Relaxed structures: CuZn2InS4

In CuZn2InS4, one Zn atom in 8 was replaced by Ga or Hg. All runs used one cell of 32 atoms, in which the atoms and the lattice relaxed.

CuZn2InS4 (I-42m), relaxed in r2SCAN+D3(BJ)-ATM+SOC:
{"group": "I-42m", "cell": {"a": 5.434, "c": 10.909}, "sites": [["Cu", "2a", 0, 0, 0], ["In", "2b", 0, 0, 0.5], ["S", "8i", 0.236, 0.236, 0.8713], ["Zn", "4d", 0, 0.5, 0.25]]}

Ga substituting for Zn in CuZn2InS4 (I-42m), 1 in 8, relaxed in r2SCAN:
{"group": "I-4", "cell": {"a": 7.743, "c": 22.034}, "sites": [["Cu", "8g", 0.2491, 0.7507, 0.8747], ["Ga", "2d", 0, 0.5, 0.75], ["In", "8g", 0.2459, 0.2535, 0.3768], ["S", "8g", 0.0126, 0.2461, 0.6879], ["S", "8g", 0.0135, 0.7512, 0.9389], ["S", "8g", 0.0136, 0.2504, 0.1895], ["S", "8g", 0.0179, 0.7484, 0.4406], ["Zn", "2a", 0, 0, 0], ["Zn", "2b", 0, 0, 0.5], ["Zn", "2c", 0, 0.5, 0.25], ["Zn", "4e", 0, 0, 0.2492], ["Zn", "4f", 0, 0.5, 0.5015]]}

Ga substituting for Zn in CuZn2InS4 (I-42m), 1 in 8, relaxed in PBEsol:
{"group": "I-4", "cell": {"a": 7.694, "c": 21.867}, "sites": [["Cu", "8g", 0.2488, 0.7507, 0.8747], ["Ga", "2d", 0, 0.5, 0.75], ["In", "8g", 0.2462, 0.7465, 0.1231], ["S", "8g", 0.0145, 0.2465, 0.688], ["S", "8g", 0.0158, 0.2505, 0.1894], ["S", "8g", 0.016, 0.751, 0.939], ["S", "8g", 0.0201, 0.7488, 0.4403], ["Zn", "2a", 0, 0, 0], ["Zn", "2b", 0, 0, 0.5], ["Zn", "2c", 0, 0.5, 0.25], ["Zn", "4e", 0, 0, 0.2489], ["Zn", "4f", 0, 0.5, 0.5011]]}

Ga substituting for Zn in CuZn2InS4 (I-42m), 1 in 8, relaxed in r2SCAN+D3(BJ)-ATM+SOC:
{"group": "I-4", "cell": {"a": 7.713, "c": 21.946}, "sites": [["Cu", "8g", 0.249, 0.7506, 0.8747], ["Ga", "2d", 0, 0.5, 0.75], ["In", "8g", 0.2456, 0.2536, 0.3768], ["S", "8g", 0.0128, 0.246, 0.6879], ["S", "8g", 0.0136, 0.7513, 0.9388], ["S", "8g", 0.0139, 0.2505, 0.1895], ["S", "8g", 0.0184, 0.7483, 0.4407], ["Zn", "2a", 0, 0, 0], ["Zn", "2b", 0, 0, 0.5], ["Zn", "2c", 0, 0.5, 0.25], ["Zn", "4e", 0, 0, 0.2491], ["Zn", "4f", 0, 0.5, 0.5016]]}

Hg substituting for Zn in CuZn2InS4 (I-42m), 1 in 8, relaxed in r2SCAN:
{"group": "I-4", "cell": {"a": 7.763, "c": 22.02}, "sites": [["Cu", "8g", 0.2426, 0.2537, 0.1228], ["Hg", "2d", 0, 0.5, 0.75], ["In", "8g", 0.246, 0.2536, 0.3763], ["S", "8g", 0.0126, 0.7527, 0.9384], ["S", "8g", 0.013, 0.2499, 0.1897], ["S", "8g", 0.0135, 0.7461, 0.4418], ["S", "8g", 0.0161, 0.2337, 0.6833], ["Zn", "2a", 0, 0, 0], ["Zn", "2b", 0, 0, 0.5], ["Zn", "2c", 0, 0.5, 0.25], ["Zn", "4e", 0, 0, 0.2503], ["Zn", "4f", 0, 0.5, 0.5032]]}

Hg substituting for Zn in CuZn2InS4 (I-42m), 1 in 8, relaxed in PBEsol:
{"group": "I-4", "cell": {"a": 7.712, "c": 21.855}, "sites": [["Cu", "8g", 0.2424, 0.2537, 0.1228], ["Hg", "2d", 0, 0.5, 0.75], ["In", "8g", 0.2461, 0.2533, 0.3762], ["S", "8g", 0.0148, 0.7527, 0.9383], ["S", "8g", 0.0151, 0.25, 0.1896], ["S", "8g", 0.0154, 0.7462, 0.4418], ["S", "8g", 0.0184, 0.2341, 0.6834], ["Zn", "2a", 0, 0, 0], ["Zn", "2b", 0, 0, 0.5], ["Zn", "2c", 0, 0.5, 0.25], ["Zn", "4e", 0, 0, 0.2502], ["Zn", "4f", 0, 0.5, 0.5032]]}

Hg substituting for Zn in CuZn2InS4 (I-42m), 1 in 8, relaxed in r2SCAN+D3(BJ)-ATM+SOC:
{"group": "I-4", "cell": {"a": 7.73, "c": 21.93}, "sites": [["Cu", "8g", 0.2425, 0.2537, 0.1228], ["Hg", "2d", 0, 0.5, 0.75], ["In", "8g", 0.2461, 0.2535, 0.3762], ["S", "8g", 0.0129, 0.7527, 0.9384], ["S", "8g", 0.0133, 0.2499, 0.1897], ["S", "8g", 0.0137, 0.7462, 0.4418], ["S", "8g", 0.0165, 0.2343, 0.6835], ["Zn", "2a", 0, 0, 0], ["Zn", "2b", 0, 0, 0.5], ["Zn", "2c", 0, 0.5, 0.25], ["Zn", "4e", 0, 0, 0.2503], ["Zn", "4f", 0, 0.5, 0.5032]]}
